IrRuNi4Al6 (I4mm)

IrRuNi4Al6 was modelled from IrCoNi4Al6 (I4mm; itself made from NiAl by substitution) by replacing Co by Ru.

Structure relaxed by r2SCAN in our DFT code. Relaxed separately: the hybrid HSE06 (our DFT code) and PBEsol (our DFT code).

Computing times, on virtual CPUs of a shared Intel Xeon server
Method | k-points | One run
r2SCAN (our DFT code) | 8×8×8 | 2.1 min on 1 CPU
PBEsol (our DFT code) | 8×8×8 | 94 s on 1 CPU
MS2 (VASP) | 8×8×8 | not given
HSE06 (our DFT code) | 8×8×8 | 2.2 min on 12 CPUs
HSEsol (our DFT code) | 8×8×8 | 2.2 min on 12 CPUs
One run is the wall time to compute the 12-atom cell from scratch, at fixed geometry with those k-points, plus any analysis of its bands, orbitals and charges, which differs between methods.

The properties listed below are for a state with no moment on Ni. HSE06 tends to make a metal's bands too wide and its moments too large, so a GGA is often nearer to measurement. The density of states is a broadened average over interpolated bands, and can be 20% or more from the value at the Fermi level itself.

The crystal is tetragonal (I4mm). Its primitive cell in POSCAR format:
IrRuNi4Al6
1.0
0 -4.0373 0
-4.0373 0 0
2.0186 -2.0186 -9.0922
Al Ru Ni Ir
6 1 4 1
Direct
0.0862 0.4138 0.8277
0.5862 0.9138 0.8277
0.7458 0.7542 0.5085
0.9183 0.5817 0.1635
0.2458 0.2542 0.5085
0.4183 0.0817 0.1635
0.5009 0.4991 0.9982
0.0026 0.9974 0.9948
0.663 0.337 0.674
0.8304 0.1696 0.3391
0.1696 0.8304 0.6608
0.3331 0.6669 0.3339

Property | Method and value
Formation energy (eV/atom) | r2SCAN gives −0.754, HSE06 gives −0.835, PBEsol gives −0.715
Volume per atom (Å³) | r2SCAN gives 12.35, HSE06 gives 12.31, PBEsol gives 12.32
Bulk modulus (GPa) | r2SCAN gives 194, PBEsol gives 191
Density of states within 0.4 eV of E_F (states/eV per atom) | r2SCAN gives 0.39, HSE06 gives 0.24, PBEsol gives 0.41
Shear modulus (GPa) | r2SCAN gives 98, PBEsol gives 93
Debye temperature from elasticity (K) | r2SCAN gives 511, PBEsol gives 497

It has no band gap in r2SCAN, and the states at the Fermi level are mainly Ni d and Al p. It has none in HSE06 or HSEsol either.

At 0 K, PBEsol finds no imaginary vibration at the zone centre.